Crystal record: InGa3AlSb5 (Cm)

The starting structure is that of GaSb (F-43m), with 1/5 of the Ga replaced by In and 1/5 of the Ga replaced by Al in one ordered arrangement.

Method
Structure relaxed by r2SCAN in the program VASP. Also run on that structure: the hybrid PBE0 (VASP). Relaxed separately: PBEsol (VASP).

Computing times, on virtual CPUs of a shared Intel Xeon server
Method | k-points | One run
r2SCAN (VASP) | 6×6×6 | 3.2 min on 6 CPUs
PBEsol (VASP) | 6×6×6 | 2.2 min on 2 CPUs
LAK (VASP) | 6×6×6 | 19 min on 6 CPUs
PBE0 (VASP) | 4×4×4 | 22 min on 16 CPUs
One run is the wall time to compute the 10-atom cell from scratch, at fixed geometry with those k-points, plus any analysis of its bands, orbitals and charges, which differs between methods.

To within 0.02 Å, the relaxed crystal has the higher symmetry R3m. In a test of crystals so near a higher symmetry, about one in twenty had stopped over 1 meV per atom short of its minimum. Spin-orbit coupling is left out of the properties listed below, though the crystal holds Sb.

Properties
Property | Method and value
Band gap (eV) | r2SCAN gives 0.25, PBE0 gives 1.13, PBEsol gives 0.00
Formation energy (eV/atom) | r2SCAN gives −0.220, PBEsol gives −0.091
Volume per atom (Å³) | r2SCAN gives 30.23, PBEsol gives 29.91
Highest TO phonon at Γ (cm⁻¹) | PBEsol gives 316

The r2SCAN gap is so narrow that the bands may be crossed or inverted. Local-orbital optB88-vdW in the program CP2K has no result, as its relaxation didn't settle in 14 steps.

Stability
At 0 K, PBEsol finds no imaginary vibration at the zone centre.

Structure
The crystal is monoclinic (Cm). Its primitive cell in POSCAR format:
InGa3AlSb5
1.0
-3.8143 0 2.2023
-3.8143 0 -2.2023
2.543 -17.9967 0
Al Ga In Sb
1 3 1 5
Direct
0.2026 0.2026 0.6066
0.999 0.999 0.9982
0.3973 0.3973 0.1935
0.6009 0.6009 0.8028
0.7998 0.7998 0.3981
0.3483 0.3483 0.0458
0.7467 0.7467 0.2412
0.1533 0.1533 0.4586
0.552 0.552 0.6547
0.9501 0.9501 0.8505

Al has 4 Sb at 2.66 to 2.69 Å; In has 4 Sb at 2.77 to 2.82 Å; Ga has 4 Sb at 2.66 to 2.68 Å.